Relaxed structures: Sr4HfO6

One point defect at a time was put into Sr4HfO6: Sr vacancy (6-fold site); Sr vacancy (8-fold site). The perfect cell has 44 atoms. Its lattice was held, and the atoms relaxed.

Sr4HfO6 (R-3c), relaxed in r2SCAN:
{"group": "R-3c", "cell": {"a": 9.924, "c": 12.121}, "sites": [["Hf", "6b", 0, 0, 0], ["O", "36f", 0.0271, 0.1838, 0.8984], ["Sr", "6a", 0, 0, 0.25], ["Sr", "18e", 0, 0.3571, 0.75]]}

Sr4HfO6 (R-3c), relaxed in PBEsol:
{"group": "R-3c", "cell": {"a": 9.853, "c": 12.042}, "sites": [["Hf", "6b", 0, 0, 0], ["O", "36f", 0.0269, 0.1845, 0.8979], ["Sr", "6a", 0, 0, 0.25], ["Sr", "18e", 0, 0.3573, 0.75]]}

Sr4HfO6 (R-3c), relaxed in r2SCAN+D3(BJ):
{"group": "R-3c", "cell": {"a": 9.877, "c": 12.085}, "sites": [["Hf", "6b", 0, 0, 0], ["O", "36f", 0.0269, 0.1842, 0.8983], ["Sr", "6a", 0, 0, 0.25], ["Sr", "18e", 0, 0.3576, 0.75]]}

A neutral Sr vacancy (6-fold site) in Sr4HfO6 (R-3c), 44-atom cell, spin-polarized, relaxed in r2SCAN:
{"group": "R32", "cell": {"a": 9.924, "c": 24.242}, "sites": [["Hf", "6c", 0, 0, 0.1263], ["Hf", "6c", 0, 0, 0.3856], ["O", "18f", 0.0241, 0.182, 0.6746], ["O", "18f", 0.0268, 0.8437, 0.9251], ["O", "18f", 0.0284, 0.184, 0.1765], ["O", "18f", 0.0352, 0.8399, 0.4224], ["Sr", "3a", 0, 0, 0], ["Sr", "6c", 0, 0, 0.2525], ["Sr", "9d", 0, 0.6412, 0], ["Sr", "9e", 0, 0.6617, 0.5], ["Sr", "18f", 0.0005, 0.3565, 0.7525]]}

A neutral Sr vacancy (6-fold site) in Sr4HfO6 (R-3c), 44-atom cell, spin-polarized, relaxed in PBEsol:
{"group": "R32", "cell": {"a": 9.853, "c": 24.085}, "sites": [["Hf", "6c", 0, 0, 0.1266], ["Hf", "6c", 0, 0, 0.385], ["O", "18f", 0.0246, 0.8419, 0.9254], ["O", "18f", 0.0265, 0.1836, 0.6748], ["O", "18f", 0.0275, 0.1845, 0.1767], ["O", "18f", 0.0371, 0.8399, 0.4225], ["Sr", "3a", 0, 0, 0], ["Sr", "6c", 0, 0, 0.253], ["Sr", "9d", 0, 0.64, 0], ["Sr", "9e", 0, 0.6626, 0.5], ["Sr", "18f", 0.0011, 0.3564, 0.7517]]}

A neutral Sr vacancy (6-fold site) in Sr4HfO6 (R-3c), 44-atom cell, spin-polarized, relaxed in r2SCAN+D3(BJ):
{"group": "R32", "cell": {"a": 9.877, "c": 24.171}, "sites": [["Hf", "6c", 0, 0, 0.1261], ["Hf", "6c", 0, 0, 0.386], ["O", "18f", 0.0216, 0.1813, 0.6745], ["O", "18f", 0.0277, 0.1841, 0.1766], ["O", "18f", 0.0278, 0.8436, 0.9252], ["O", "18f", 0.0332, 0.8383, 0.4229], ["Sr", "3a", 0, 0, 0], ["Sr", "6c", 0, 0, 0.2525], ["Sr", "9d", 0, 0.6404, 0], ["Sr", "9e", 0, 0.6595, 0.5], ["Sr", "18f", 0.0002, 0.3573, 0.2472]]}

A neutral Sr vacancy (8-fold site) in Sr4HfO6 (R-3c), 44-atom cell, spin-polarized, relaxed in r2SCAN:
{"group": "C2", "cell": {"a": 17.147, "b": 9.924, "c": 9.906, "beta": 125.14}, "sites": [["Hf", "4c", 0.1197, 0.1276, 0.3681], ["Hf", "4c", 0.1253, 0.63, 0.877], ["O", "4c", 0.0125, 0.1993, 0.7382], ["O", "4c", 0.0202, 0.6721, 0.2592], ["O", "4c", 0.0868, 0.9518, 0.4432], ["O", "4c", 0.1003, 0.5243, 0.6653], ["O", "4c", 0.103, 0.0181, 0.177], ["O", "4c", 0.1075, 0.4557, 0.9647], ["O", "4c", 0.1455, 0.7336, 0.075], ["O", "4c", 0.1555, 0.2162, 0.5934], ["O", "4c", 0.1561, 0.8039, 0.7917], ["O", "4c", 0.1862, 0.2974, 0.3477], ["O", "4c", 0.2272, 0.0753, 0.9915], ["O", "4c", 0.2294, 0.5569, 0.4858], ["Sr", "2a", 0, 0.5799, 0], ["Sr", "2b", 0, 0.1131, 0.5], ["Sr", "2b", 0, 0.7625, 0.5], ["Sr", "4c", 0.0689, 0.4414, 0.3968], ["Sr", "4c", 0.0723, 0.9544, 0.9034], ["Sr", "4c", 0.1715, 0.7998, 0.343], ["Sr", "4c", 0.1764, 0.3067, 0.8558], ["Sr", "4c", 0.2424, 0.9881, 0.7474], ["Sr", "4c", 0.249, 0.1359, 0.2478]]}

A neutral Sr vacancy (8-fold site) in Sr4HfO6 (R-3c), 44-atom cell, spin-polarized, relaxed in PBEsol:
{"group": "C2", "cell": {"a": 17.035, "b": 9.853, "c": 9.84, "beta": 125.17}, "sites": [["Hf", "4c", 0.1219, 0.1274, 0.3684], ["Hf", "4c", 0.1257, 0.6297, 0.876], ["O", "4c", 0.0135, 0.1988, 0.7392], ["O", "4c", 0.0198, 0.6751, 0.2578], ["O", "4c", 0.0864, 0.9507, 0.4456], ["O", "4c", 0.1002, 0.525, 0.6643], ["O", "4c", 0.1014, 0.0149, 0.1748], ["O", "4c", 0.1062, 0.4544, 0.9627], ["O", "4c", 0.1474, 0.7306, 0.0791], ["O", "4c", 0.1552, 0.2185, 0.5933], ["O", "4c", 0.1578, 0.8041, 0.7936], ["O", "4c", 0.1813, 0.2989, 0.3383], ["O", "4c", 0.2268, 0.0732, 0.991], ["O", "4c", 0.2308, 0.5579, 0.489], ["Sr", "2a", 0, 0.5837, 0], ["Sr", "2b", 0, 0.115, 0.5], ["Sr", "2b", 0, 0.7638, 0.5], ["Sr", "4c", 0.0709, 0.9534, 0.9019], ["Sr", "4c", 0.0719, 0.4424, 0.3968], ["Sr", "4c", 0.1749, 0.8003, 0.351], ["Sr", "4c", 0.1762, 0.3059, 0.855], ["Sr", "4c", 0.2445, 0.9882, 0.7448], ["Sr", "4c", 0.2483, 0.1353, 0.2483]]}

A neutral Sr vacancy (8-fold site) in Sr4HfO6 (R-3c), 44-atom cell, spin-polarized, relaxed in r2SCAN+D3(BJ):
{"group": "C2", "cell": {"a": 17.093, "b": 9.877, "c": 9.871, "beta": 125.22}, "sites": [["Hf", "4c", 0.1194, 0.1278, 0.367], ["Hf", "4c", 0.1253, 0.6297, 0.8767], ["O", "4c", 0.0134, 0.1986, 0.7398], ["O", "4c", 0.0203, 0.6738, 0.2592], ["O", "4c", 0.087, 0.9515, 0.4437], ["O", "4c", 0.1, 0.5246, 0.6644], ["O", "4c", 0.1026, 0.0176, 0.1759], ["O", "4c", 0.1064, 0.4545, 0.9629], ["O", "4c", 0.1464, 0.7324, 0.0768], ["O", "4c", 0.1554, 0.2177, 0.5926], ["O", "4c", 0.1567, 0.8044, 0.7926], ["O", "4c", 0.1849, 0.2989, 0.3451], ["O", "4c", 0.2272, 0.0739, 0.9913], ["O", "4c", 0.2293, 0.5566, 0.4859], ["Sr", "2a", 0, 0.5799, 0], ["Sr", "2b", 0, 0.1132, 0.5], ["Sr", "2b", 0, 0.7626, 0.5], ["Sr", "4c", 0.0686, 0.4414, 0.3957], ["Sr", "4c", 0.0719, 0.9535, 0.9026], ["Sr", "4c", 0.1723, 0.8001, 0.3444], ["Sr", "4c", 0.1771, 0.3068, 0.8561], ["Sr", "4c", 0.243, 0.9885, 0.7474], ["Sr", "4c", 0.2487, 0.1361, 0.2475]]}
